Relaxed structures: CsBr3

In CsBr3, one Br atom in 24 (4-fold site) was replaced by Se, Te or I. All runs used one cell of 32 atoms, in which the atoms and the lattice relaxed.

CsBr3 (Pnma), relaxed in HSE06 (our DFT code):
{"group": "Pnma", "cell": {"a": 10.342, "b": 6.807, "c": 9.695}, "sites": [["Br", "4c", 0.0495, 0.75, 0.2693], ["Br", "4c", 0.1305, 0.25, 0.5639], ["Br", "4c", 0.1746, 0.75, 0.8878], ["Cs", "4c", 0.184, 0.25, 0.0416]]}

CsBr3 (Pnma), relaxed in PBEsol (our DFT code):
{"group": "Pnma", "cell": {"a": 9.883, "b": 6.546, "c": 9.518}, "sites": [["Br", "4c", 0.0595, 0.75, 0.258], ["Br", "4c", 0.1275, 0.25, 0.5654], ["Br", "4c", 0.1742, 0.75, 0.8827], ["Cs", "4c", 0.1862, 0.25, 0.0389]]}

CsBr3 (Pnma), relaxed in PBE0 (VASP):
{"group": "Pnma", "cell": {"a": 10.295, "b": 6.787, "c": 9.637}, "sites": [["Br", "4c", 0.0509, 0.75, 0.2688], ["Br", "4c", 0.1294, 0.25, 0.564], ["Br", "4c", 0.1745, 0.75, 0.8872], ["Cs", "4c", 0.1833, 0.25, 0.0415]]}

Se substituting for Br (4-fold site) in CsBr3 (Pnma), 1 in 24, spin-polarized, relaxed in HSE06 (our DFT code) (doubtful):
32
Lattice="-0.0758 6.8338 9.8718 -0.0758 -6.8338 9.8718 10.2114 -6.8338 -0.0726" pbc="T T T"
Br 8.555 -5.125 1.139
Br 0.496 -1.687 2.683
Br 8.869 -8.528 4.26
Cs 6.944 -5.125 4.439
Cs 3.191 -1.776 5.311
Se 1.738 1.708 5.68
Br 6.88 -8.534 5.989
Br 6.88 -1.716 5.989
Br 10.01 -5.125 7.162
Br 3.516 1.708 7.217
Br 4.586 -5.125 7.468
Br 1.693 -1.71 8.756
Br 6.437 1.708 9.054
Br 6.389 -5.125 9.154
Cs 8.16 -8.631 9.449
Cs 8.16 -1.62 9.449
Cs 1.921 -5.125 10.165
Br 3.669 -8.588 10.488
Br 3.669 -1.663 10.488
Cs 1.725 1.708 10.505
Br 8.324 -5.125 10.933
Br 5.506 -8.626 12.146
Br 5.506 -1.625 12.146
Br 0.42 -1.73 12.555
Br 3.398 -5.125 13.508
Br 3.189 1.708 13.775
Br 8.793 -8.557 14.132
Cs 6.956 -5.125 14.321
Cs 3.116 -1.64 15.183
Br 1.139 1.708 15.518
Br 9.506 -5.125 17.044
Br 1.618 -1.707 18.628

Se substituting for Br (4-fold site) in CsBr3 (Pnma), 1 in 24, spin-polarized, relaxed in PBEsol (our DFT code) (doubtful: the cells may differ in a second way, such as a distortion that only some of them made, so their differences needn't come from the stated change):
32
Lattice="-0.0433 6.5816 9.7757 -0.0433 -6.5816 9.7757 9.5781 -6.5816 -0.0435" pbc="T T T"
Br 7.856 -4.936 1.1
Br 0.597 -1.597 2.473
Br 8.404 -8.196 4.186
Cs 6.585 -4.936 4.468
Cs 2.954 -1.691 5.254
Se 1.648 1.645 5.712
Br 6.498 -8.219 5.989
Br 6.498 -1.654 5.989
Br 9.274 -4.936 7.241
Br 3.639 1.645 7.215
Br 4.183 -4.936 7.302
Br 1.644 -1.637 8.62
Br 5.959 -4.936 9.059
Br 5.719 1.645 9.073
Cs 7.645 -8.266 9.367
Cs 7.645 -1.606 9.367
Cs 1.798 -4.936 10.08
Cs 1.794 1.645 10.288
Br 3.539 -8.229 10.42
Br 3.539 -1.643 10.42
Br 7.84 -4.936 10.868
Br 5.321 -8.253 12.176
Br 0.554 -1.694 12.248
Br 5.321 -1.619 12.176
Br 3.144 -4.936 13.37
Br 2.958 1.645 13.597
Br 8.36 -8.258 13.961
Cs 6.607 -4.936 14.214
Cs 2.91 -1.6 15.03
Br 1.022 1.645 15.387
Br 8.814 -4.936 17.08
Br 1.6 -1.654 18.395

Se substituting for Br (4-fold site) in CsBr3 (Pnma), 1 in 24, spin-polarized, relaxed in r2SCAN (our DFT code) (doubtful: the cells may differ in a second way, such as a distortion that only some of them made, so their differences needn't come from the stated change):
32
Lattice="-0.0518 6.6805 9.964 -0.0518 -6.6805 9.964 9.7474 -6.6805 -0.052" pbc="T T T"
Br 8.062 -5.01 1.186
Br 0.588 -1.629 2.569
Br 8.571 -8.322 4.291
Cs 6.681 -5.01 4.544
Cs 3.011 -1.736 5.363
Se 1.605 1.67 5.751
Br 6.628 -8.347 6.101
Br 6.628 -1.674 6.101
Br 3.486 1.67 7.237
Br 9.438 -5.01 7.338
Br 4.288 -5.01 7.476
Br 1.687 -1.668 8.786
Br 6.065 -5.01 9.251
Br 5.848 1.67 9.32
Cs 7.774 -8.416 9.541
Cs 7.774 -1.605 9.541
Cs 1.848 -5.01 10.274
Cs 1.833 1.67 10.502
Br 3.614 -8.349 10.597
Br 3.614 -1.671 10.597
Br 7.973 -5.01 11.069
Br 5.385 -8.377 12.375
Br 5.385 -1.644 12.375
Br 0.537 -1.711 12.533
Br 3.188 -5.01 13.606
Br 2.983 1.67 13.863
Br 8.52 -8.379 14.255
Cs 6.712 -5.01 14.456
Cs 2.96 -1.605 15.327
Br 1.008 1.67 15.673
Br 8.973 -5.01 17.366
Br 1.635 -1.672 18.75

Se substituting for Br (4-fold site) in CsBr3 (Pnma), 1 in 24, spin-polarized, relaxed in PBE0 (VASP) (doubtful: the cells may differ in a second way, such as a distortion that only some of them made, so their differences needn't come from the stated change):
32
Lattice="-0.0735 6.8136 9.827 -0.0735 -6.8136 9.827 10.154 -6.8136 -0.0703" pbc="T T T"
Br 8.503 -5.11 1.13
Br 0.51 -1.687 2.653
Br 8.837 -8.504 4.231
Cs 6.908 -5.11 4.418
Cs 3.179 -1.772 5.291
Se 1.704 1.703 5.663
Br 6.847 -8.505 5.963
Br 6.847 -1.715 5.963
Br 9.932 -5.11 7.152
Br 3.486 1.703 7.188
Br 4.55 -5.11 7.424
Br 1.689 -1.703 8.71
Br 6.38 1.703 9.016
Br 6.339 -5.11 9.115
Cs 8.123 -8.599 9.4
Cs 8.123 -1.621 9.4
Cs 1.911 -5.11 10.117
Br 3.667 -8.561 10.445
Br 3.667 -1.659 10.445
Cs 1.716 1.703 10.463
Br 8.27 -5.11 10.899
Br 5.494 -8.595 12.101
Br 5.494 -1.626 12.101
Br 0.436 -1.719 12.48
Br 3.366 -5.11 13.445
Br 3.178 1.703 13.71
Br 8.764 -8.53 14.058
Cs 6.903 -5.11 14.27
Cs 3.105 -1.635 15.118
Br 1.124 1.703 15.452
Br 9.443 -5.11 16.979
Br 1.616 -1.704 18.537

Te substituting for Br (4-fold site) in CsBr3 (Pnma), 1 in 24, spin-polarized, relaxed in HSE06 (our DFT code) (doubtful: the cells may differ in a second way, such as a distortion that only some of them made, so their differences needn't come from the stated change):
32
Lattice="-0.1113 7.0724 9.4953 -0.1113 -7.0724 9.4953 10.5522 -7.0724 -0.1133" pbc="T T T"
Br 10.474 -5.304 2.549
Br 0.452 -2.14 2.68
Cs 6.988 -5.304 3.667
Br 9.069 -9.032 4.096
Te 1.505 1.768 4.793
Cs 3.341 -2.166 5.107
Br 7.018 -8.847 5.726
Br 7.018 -1.762 5.726
Br 10.018 -5.304 6.339
Br 4.946 -5.304 6.814
Br 3.308 1.768 6.78
Br 1.561 -1.736 8.339
Br 6.614 -5.304 8.643
Cs 8.43 -8.81 9.14
Cs 8.43 -1.799 9.14
Cs 2.245 -5.304 9.303
Br 7.501 1.768 9.288
Br 3.616 -8.906 9.966
Br 3.616 -1.702 9.966
Cs 1.608 1.768 10.089
Br 8.473 -5.304 10.518
Br 5.54 -8.89 11.534
Br 5.54 -1.718 11.534
Br 0.341 -1.396 12.175
Br 3.564 -5.304 12.654
Br 3.344 1.768 13.122
Br 8.957 -8.649 13.591
Cs 7.11 -5.304 13.944
Cs 3.23 -1.37 14.603
Br 0.606 1.768 15.392
Br 9.362 -5.304 16.981
Br 1.449 -1.8 17.834

Te substituting for Br (4-fold site) in CsBr3 (Pnma), 1 in 24, spin-polarized, relaxed in PBEsol (our DFT code) (doubtful: the cells may differ in a second way, such as a distortion that only some of them made, so their differences needn't come from the stated change):
32
Lattice="-0.1378 6.7609 9.2604 -0.1378 -6.7609 9.2604 10.1711 -6.7609 -0.1453" pbc="T T T"
Br 10.053 -5.071 2.413
Br 0.556 -2.013 2.464
Cs 6.71 -5.071 3.543
Br 8.794 -8.574 3.888
Te 1.428 1.69 4.709
Cs 3.197 -1.922 4.966
Br 6.787 -8.336 5.546
Br 6.787 -1.805 5.546
Br 9.561 -5.071 6.251
Br 4.634 -5.071 6.46
Br 3.293 1.69 6.671
Br 1.428 -1.613 8.068
Br 6.233 -5.071 8.385
Cs 8.055 -8.411 8.928
Cs 8.055 -1.731 8.928
Cs 2.176 -5.071 9.051
Br 7.122 1.69 9.116
Br 3.436 -8.542 9.732
Br 3.436 -1.599 9.732
Cs 1.443 1.69 9.777
Br 8.072 -5.071 10.322
Br 5.341 -8.494 11.362
Br 5.341 -1.647 11.362
Br 0.418 -1.367 11.725
Br 3.455 -5.071 12.337
Br 3.005 1.69 12.892
Br 8.656 -8.328 13.149
Cs 6.859 -5.071 13.658
Cs 3.059 -1.458 14.227
Br 0.645 1.69 14.938
Br 9.008 -5.071 16.532
Br 1.29 -1.767 17.329

Te substituting for Br (4-fold site) in CsBr3 (Pnma), 1 in 24, spin-polarized, relaxed in r2SCAN (our DFT code) (doubtful: the cells may differ in a second way, such as a distortion that only some of them made, so their differences needn't come from the stated change):
32
Lattice="-0.1615 6.833 9.3328 -0.1615 -6.833 9.3328 10.4323 -6.833 -0.1686" pbc="T T T"
Br 10.258 -5.125 2.356
Br 0.567 -2.061 2.587
Cs 6.868 -5.125 3.548
Br 9.035 -8.676 3.96
Te 1.39 1.708 4.691
Cs 3.33 -1.954 5.032
Br 6.98 -8.425 5.596
Br 6.98 -1.825 5.596
Br 9.792 -5.125 6.226
Br 4.793 -5.125 6.597
Br 3.262 1.708 6.663
Br 1.453 -1.633 8.137
Br 6.425 -5.125 8.501
Cs 8.303 -8.519 9.009
Cs 8.303 -1.73 9.009
Br 7.187 1.708 9.007
Cs 2.165 -5.125 9.092
Br 3.523 -8.611 9.772
Br 3.523 -1.639 9.772
Cs 1.48 1.708 9.871
Br 8.311 -5.125 10.415
Br 5.456 -8.547 11.384
Br 5.456 -1.703 11.384
Br 0.406 -1.356 11.919
Br 3.424 -5.125 12.399
Br 3.142 1.708 12.937
Br 8.873 -8.406 13.293
Cs 6.898 -5.125 13.721
Cs 3.169 -1.463 14.365
Br 0.562 1.708 15.056
Br 9.144 -5.125 16.588
Br 1.291 -1.784 17.47

Te substituting for Br (4-fold site) in CsBr3 (Pnma), 1 in 24, spin-polarized, relaxed in PBE0 (VASP) (doubtful: the cells may differ in a second way, such as a distortion that only some of them made, so their differences needn't come from the stated change):
32
Lattice="-0.1176 7.0513 9.4358 -0.1176 -7.0513 9.4358 10.5012 -7.0513 -0.1202" pbc="T T T"
Br 10.412 -5.288 2.531
Br 0.459 -2.129 2.654
Cs 6.947 -5.288 3.636
Br 9.031 -9.001 4.058
Te 1.499 1.763 4.769
Cs 3.326 -2.162 5.078
Br 6.979 -8.811 5.688
Br 6.979 -1.766 5.688
Br 9.975 -5.288 6.317
Br 3.318 1.763 6.737
Br 4.902 -5.288 6.765
Br 1.546 -1.728 8.279
Br 6.562 -5.288 8.594
Cs 8.387 -8.787 9.077
Cs 8.387 -1.79 9.077
Cs 2.215 -5.288 9.24
Br 7.443 1.763 9.218
Br 3.603 -8.876 9.909
Br 3.603 -1.701 9.909
Cs 1.574 1.763 9.995
Br 8.415 -5.288 10.468
Br 5.516 -8.853 11.475
Br 5.516 -1.724 11.475
Br 0.341 -1.396 12.09
Br 3.535 -5.288 12.562
Br 3.301 1.763 13.015
Br 8.914 -8.627 13.494
Cs 7.035 -5.288 13.873
Cs 3.209 -1.364 14.513
Br 0.591 1.763 15.274
Br 9.305 -5.288 16.851
Br 1.428 -1.798 17.715

I substituting for Br (4-fold site) in CsBr3 (Pnma), 1 in 24, relaxed in HSE06 (our DFT code):
32
Lattice="-0.0394 6.8241 9.663 -0.0394 -6.8241 9.663 10.4095 -6.8241 -0.0399" pbc="T T T"
Br 8.649 -5.118 1.023
Br 0.512 -1.727 2.62
Br 9.048 -8.537 4.179
Cs 7.106 -5.118 4.358
Cs 3.333 -1.758 5.229
I 1.304 1.706 5.423
Br 7.02 -8.519 5.878
Br 7.02 -1.717 5.878
Br 9.712 -5.118 7.109
Br 4.671 -5.118 7.408
Br 4.648 1.706 7.458
Br 1.76 -1.693 8.55
Br 6.56 1.706 9.018
Br 6.496 -5.118 9.08
Cs 8.452 -8.504 9.249
Cs 8.452 -1.732 9.249
Cs 1.904 -5.118 9.992
Cs 1.812 1.706 10.047
Br 3.781 -8.56 10.249
Br 3.781 -1.676 10.249
Br 8.484 -5.118 10.802
Br 5.654 -8.571 11.855
Br 5.654 -1.665 11.855
Br 0.473 -1.685 12.283
Br 3.399 -5.118 13.329
Br 3.332 1.706 13.373
Br 9.009 -8.524 13.842
Cs 7.067 -5.118 14.145
Cs 3.294 -1.654 14.892
Br 1.314 1.706 15.081
Br 9.869 -5.118 16.665
Br 1.72 -1.719 18.213

I substituting for Br (4-fold site) in CsBr3 (Pnma), 1 in 24, relaxed in PBEsol (our DFT code):
32
Lattice="-0.0527 6.5546 9.4643 -0.0527 -6.5546 9.4643 9.9878 -6.5546 -0.0549" pbc="T T T"
Br 8.315 -4.916 1.013
Br 0.602 -1.643 2.468
Br 8.716 -8.189 4.062
Cs 6.819 -4.916 4.24
Cs 3.189 -1.681 5.097
I 1.214 1.639 5.324
Br 6.74 -8.167 5.788
Br 6.74 -1.665 5.788
Br 9.209 -4.916 7.032
Br 4.39 -4.916 7.139
Br 4.299 1.639 7.209
Br 1.659 -1.62 8.318
Br 6.236 1.639 8.79
Br 6.19 -4.916 8.878
Cs 8.076 -8.172 9.084
Cs 8.076 -1.66 9.084
Cs 1.839 -4.916 9.763
Cs 1.712 1.639 9.832
Br 3.628 -8.228 10.043
Br 3.628 -1.604 10.043
Br 8.13 -4.916 10.629
Br 5.497 -8.233 11.705
Br 5.497 -1.599 11.705
Br 0.55 -1.634 11.933
Br 3.258 -4.916 13.002
Br 3.175 1.639 13.053
Br 8.663 -8.198 13.526
Cs 6.768 -4.916 13.882
Cs 3.136 -1.596 14.561
Br 1.207 1.639 14.787
Br 9.355 -4.916 16.42
Br 1.607 -1.657 17.782

I substituting for Br (4-fold site) in CsBr3 (Pnma), 1 in 24, relaxed in r2SCAN (our DFT code):
32
Lattice="-0.0477 6.6436 9.6198 -0.0477 -6.6436 9.6198 10.1783 -6.6436 -0.0496" pbc="T T T"
Br 8.465 -4.983 1.054
Br 0.589 -1.682 2.543
Br 8.894 -8.312 4.154
Cs 6.935 -4.983 4.312
Cs 3.261 -1.707 5.198
I 1.205 1.661 5.392
Br 6.881 -8.285 5.885
Br 6.881 -1.68 5.885
Br 9.393 -4.983 7.121
Br 4.485 -4.983 7.302
Br 4.446 1.661 7.368
Br 1.719 -1.647 8.46
Br 6.29 -4.983 9.049
Br 6.365 1.661 8.98
Cs 8.252 -8.283 9.212
Cs 8.252 -1.682 9.212
Cs 1.868 -4.983 9.951
Cs 1.747 1.661 10
Br 3.731 -8.336 10.187
Br 3.731 -1.63 10.187
Br 8.275 -4.983 10.794
Br 5.6 -8.342 11.859
Br 5.6 -1.624 11.859
Br 0.541 -1.64 12.163
Br 3.302 -4.983 13.236
Br 3.226 1.661 13.267
Br 8.846 -8.297 13.774
Cs 6.891 -4.983 14.081
Cs 3.213 -1.615 14.817
Br 1.217 1.661 15.007
Br 9.555 -4.983 16.653
Br 1.671 -1.675 18.08

I substituting for Br (4-fold site) in CsBr3 (Pnma), 1 in 24, relaxed in PBE0 (VASP):
32
Lattice="-0.0454 6.8041 9.5976 -0.0454 -6.8041 9.5976 10.3773 -6.8041 -0.0461" pbc="T T T"
Br 8.625 -5.103 1.016
Br 0.525 -1.717 2.6
Br 9.03 -8.509 4.142
Cs 7.068 -5.103 4.32
Cs 3.33 -1.752 5.196
I 1.285 1.701 5.387
Br 6.994 -8.494 5.835
Br 6.994 -1.712 5.835
Br 9.662 -5.103 7.056
Br 4.639 -5.103 7.354
Br 4.614 1.701 7.4
Br 1.743 -1.689 8.486
Br 6.462 -5.103 9.016
Br 6.524 1.701 8.95
Cs 8.432 -8.477 9.179
Cs 8.432 -1.729 9.179
Cs 1.88 -5.103 9.926
Cs 1.789 1.701 9.976
Br 3.772 -8.532 10.179
Br 3.772 -1.675 10.179
Br 8.459 -5.103 10.729
Br 5.643 -8.54 11.775
Br 5.643 -1.666 11.775
Br 0.48 -1.685 12.198
Br 3.378 -5.103 13.238
Br 3.315 1.701 13.276
Br 8.985 -8.501 13.739
Cs 7.023 -5.103 14.04
Cs 3.285 -1.65 14.794
Br 1.29 1.701 14.979
Br 9.815 -5.103 16.547
Br 1.698 -1.713 18.083
